Tetragonal Zr4GeSi from first principles

This crystal was built from Hf4GeSi (I422) by replacing Hf by Zr.

Our DFT code relaxed the cell in r2SCAN, with our DFT code's soft PAW datasets, plane waves to 500 eV, Gaussian smearing of 0.1 eV. A copy was also relaxed with PBEsol (our DFT code).

Computing times, on virtual CPUs of a shared AMD EPYC server
Method | k-points | One run
r2SCAN (our DFT code) | 9×9×9 | 67 s on 1 CPU
PBEsol (our DFT code) | 9×9×9 | 37 s on 1 CPU
SCAN+rVV10 (VASP) | 9×9×9 | not given
r2SCAN+rVV10 (VASP) | 9×9×9 | not given
HSE06 (our DFT code) | 7×7×7 | 69 s on 4 CPUs
HSE12 (our DFT code) | 7×7×7 | 65 s on 4 CPUs
One run is the wall time to compute the 6-atom cell from scratch, at fixed geometry with those k-points, plus any analysis of its bands, orbitals and charges, which differs between methods.

The plasma energy is the unscreened one, from the bands' slopes on the Fermi surface, which was sampled on a fine grid of its own, and not on the k-mesh. It is not the plasmon's energy, which is shifted by transitions between bands. Among metals that have been measured, Drude fits to optical data mostly come within 10% of such values for simple and noble metals. They are up to about 40% lower for transition metals and their compounds, and lower still for strongly correlated ones. The mean over directions is a root mean square, and can be far from the value in any one direction: here the values in the basal plane and along c differ by a factor of up to 1.7. The resistivity is only the part that phonons cause in a perfect, ordered crystal, by the Boltzmann equation with harmonic phonons and no thermal expansion. In tests, half of 74 compounds measured 1.1 to 2 times r2SCAN's value, or 1.2 to 2.1 times PBEsol's, in part from their defects. A quarter measured more, carbides often several times as much, and a few about a third less than was computed. The mean over directions is the inverse of the mean conductivity, and is near a polycrystal's value.

data_Zr4GeSi
_symmetry_space_group_name_H-M 'I422'
_symmetry_Int_Tables_number 97
_cell_length_a 6.648
_cell_length_b 6.648
_cell_length_c 5.353
_cell_angle_alpha 90
_cell_angle_beta 90
_cell_angle_gamma 90
loop_
_atom_site_label
_atom_site_fract_x
_atom_site_fract_y
_atom_site_fract_z
Si1 0 0 0.5
Ge1 0 0 0
Zr1 0.1569 0.3431 0.25

Property | r2SCAN | PBEsol
Formation energy (eV/atom) | −0.824 | −0.827
Volume per atom (Å³) | 19.72 | 19.14
Resistivity from phonons at 300 K (mean over directions), in μΩ cm | 21.5 | 20.0
Drude plasma energy (mean over directions), in eV | 3.61 | 3.56

It has no band gap in r2SCAN, and the states at the Fermi level are mainly Zr d. It has none in HSE06 or HSE12 either.

At 0 K, r2SCAN finds no imaginary vibration in a supercell of 48 atoms.